Zr3TiSe (Pm-3m)

This crystal was built from Zr3TiO (Pm-3m) by replacing O by Se.

Structure relaxed by r2SCAN in the program VASP. Also run on that structure: the hybrid HSE06 (VASP). Relaxed separately: PBEsol (VASP) and the machine-learned potential MACE-MPA-0.

Computing times, on virtual CPUs of a shared Intel Xeon server
Method | k-points | One run
r2SCAN (VASP) | 9×9×9 | not given
r2SCAN (GPAW) | 9×9×9 | 5 min on 6 CPUs
PBEsol (VASP) | 9×9×9 | not given
SCAN (VASP) | 9×9×9 | not given
HSE06 (VASP) | 8×8×8 | not given
MACE-MPA-0 | n/a | under 1 s on 1 CPU
One run is the wall time to compute the 5-atom cell from scratch, at fixed geometry with those k-points, plus any analysis of its bands, orbitals and charges, which differs between methods. HSE06 (VASP) takes its exact exchange from every second k-point along each axis.

A machine-learned potential finds that this structure, once disturbed, distorts and gains at least 401 meV per atom. HSE06 tends to make a metal's bands too wide and its moments too large, so a GGA is often nearer to measurement. The density of states is a broadened average over interpolated bands, and can be 20% or more from the value at the Fermi level itself.

The crystal is cubic (Pm-3m). Its primitive cell in fractional coordinates:
a, b, c = 4.955, 4.955, 4.955 Å; α, β, γ = 90°, 90°, 90°
Se 0.5 0.5 0.5
Ti 0 0 0
Zr 0 0.5 0.5
Zr 0.5 0 0.5
Zr 0.5 0.5 0

At 0 K, N12 in the program VASP finds it unstable, with imaginary vibration at the zone centre (down to 50i cm⁻¹).

Property | Method and value
Formation energy (eV/atom) | r2SCAN gives −0.038, PBEsol gives 0.025, MACE-MPA-0 gives 0.068
Volume per atom (Å³) | r2SCAN gives 24.32, PBEsol gives 23.70, MACE-MPA-0 gives 24.94
Density of states at E_F (states/eV per atom) | r2SCAN gives 0.80, HSE06 gives 0.51, PBEsol gives 1.05
Highest phonon at Γ (cm⁻¹) | MACE-MPA-0 gives 353

It has no band gap in r2SCAN, and the states at the Fermi level are mainly Ti d and Zr d. It has none in HSE06 either. The hybrid MN12-SX in the program VASP has no result, as it failed a test of convergence.